Relaxed structures: RuTe2

One point defect at a time was put into RuTe2: Ru-on-Te antisite; Ru vacancy; Li interstitial. The perfect cell has 24 atoms. Its lattice was held, and the atoms relaxed.

A neutral Ru-on-Te antisite in RuTe2 (Pa-3), 24-atom cell, spin-polarized, relaxed in r2SCAN:
{"group": "R3", "cell": {"a": 9.11, "c": 22.316}, "sites": [["Ru", "3a", 0, 0, 0.0012], ["Ru", "3a", 0, 0, 0.3095], ["Ru", "3a", 0, 0, 0.5013], ["Ru", "9b", 0.0053, 0.503, 0.4998], ["Ru", "9b", 0.0183, 0.5073, 0.9985], ["Te", "3a", 0, 0, 0.193], ["Te", "3a", 0, 0, 0.6846], ["Te", "3a", 0, 0, 0.8114], ["Te", "9b", 0.0006, 0.2517, 0.5625], ["Te", "9b", 0.001, 0.7545, 0.4377], ["Te", "9b", 0.0086, 0.7542, 0.9384], ["Te", "9b", 0.0851, 0.4167, 0.7294]]}

A neutral Ru-on-Te antisite in RuTe2 (Pa-3), 24-atom cell, spin-polarized, relaxed in PBEsol:
{"group": "R3", "cell": {"a": 9.018, "c": 22.088}, "sites": [["Ru", "3a", 0, 0, 0.0012], ["Ru", "3a", 0, 0, 0.3094], ["Ru", "3a", 0, 0, 0.5017], ["Ru", "9b", 0.0051, 0.5032, 0.4996], ["Ru", "9b", 0.0198, 0.5076, 0.9986], ["Te", "3a", 0, 0, 0.1929], ["Te", "3a", 0, 0, 0.6828], ["Te", "3a", 0, 0, 0.8117], ["Te", "9b", 0.0031, 0.7556, 0.4381], ["Te", "9b", 0.0114, 0.7556, 0.9388], ["Te", "9b", 0.0824, 0.4145, 0.2291], ["Te", "9b", 0.0865, 0.4154, 0.7292]]}

A neutral Ru vacancy in RuTe2 (Pa-3), 24-atom cell, spin-polarized, relaxed in r2SCAN:
{"group": "R-3", "cell": {"a": 9.11, "c": 22.316}, "sites": [["Ru", "3a", 0, 0, 0], ["Ru", "9d", 0, 0.5, 0.5], ["Ru", "9e", 0, 0.5, 0], ["Te", "6c", 0, 0, 0.1868], ["Te", "6c", 0, 0, 0.3136], ["Te", "18f", 0.0012, 0.2507, 0.0628], ["Te", "18f", 0.0047, 0.7475, 0.4378]]}

A neutral Ru vacancy in RuTe2 (Pa-3), 24-atom cell, spin-polarized, relaxed in PBEsol:
{"group": "R-3", "cell": {"a": 9.018, "c": 22.088}, "sites": [["Ru", "3a", 0, 0, 0], ["Ru", "9d", 0, 0.5, 0.5], ["Ru", "9e", 0, 0.5, 0], ["Te", "6c", 0, 0, 0.1859], ["Te", "6c", 0, 0, 0.3143], ["Te", "18f", 0.0014, 0.7506, 0.9375], ["Te", "18f", 0.0075, 0.7511, 0.4387]]}

A neutral Li interstitial in RuTe2 (Pa-3), 24-atom cell, relaxed in r2SCAN:
25
Lattice="0 6.442 -6.442 0 -6.442 -6.442 -6.442 6.442 0" pbc="T T T"
Te -4.024 2.382 -10.516
Te -5.61 5.615 -10.493
Ru -6.386 3.193 -9.679
Ru -0.033 3.219 -9.673
Te -0.833 0.833 -8.864
Te -2.405 4.043 -8.85
Te -4.061 0.811 -7.291
Te -5.581 4.04 -7.278
Te -4.054 7.267 -7.296
Te -5.744 10.442 -7.12
Ru -0.022 0.002 -6.487
Ru -3.226 3.206 -6.453
Ru -0.025 6.435 -6.438
Te -0.826 -4.042 -5.634
Te -2.422 -0.836 -5.64
Te -0.892 2.321 -5.572
Te -2.412 5.611 -5.631
Te -4.051 2.351 -4.089
Te -5.699 5.685 -4.137
Ru -3.223 -0.007 -3.241
Ru -3.209 6.444 -3.249
Li -4.423 4.392 -2.576
Te -0.839 0.817 -2.384
Te -2.171 4.055 -2.354
Ru -3.224 3.218 -0.021

A neutral Li interstitial in RuTe2 (Pa-3), 24-atom cell, relaxed in PBEsol:
25
Lattice="0 6.3763 -6.3763 0 -6.3763 -6.3763 -6.3763 6.3763 0" pbc="T T T"
Te -3.986 2.349 -10.424
Te -5.544 5.551 -10.396
Ru -6.315 3.157 -9.584
Ru -0.028 3.193 -9.573
Te -0.832 0.836 -8.769
Te -2.374 4.012 -8.755
Te -4.03 0.811 -7.228
Te -5.514 4.007 -7.215
Te -4.022 7.202 -7.235
Te -5.7 10.327 -7.04
Ru -0.023 -0.004 -6.426
Ru -3.193 3.173 -6.389
Ru -0.024 6.37 -6.374
Te -0.825 -4.005 -5.572
Te -2.393 -0.837 -5.579
Te -2.381 5.545 -5.57
Te -0.903 2.273 -5.495
Te -5.63 5.616 -4.101
Te -4.017 2.33 -4.049
Ru -3.187 -0.004 -3.211
Ru -3.176 6.377 -3.22
Li -4.366 4.35 -2.519
Te -0.836 0.816 -2.351
Te -2.13 4.031 -2.322
Ru -3.199 3.187 -0.032
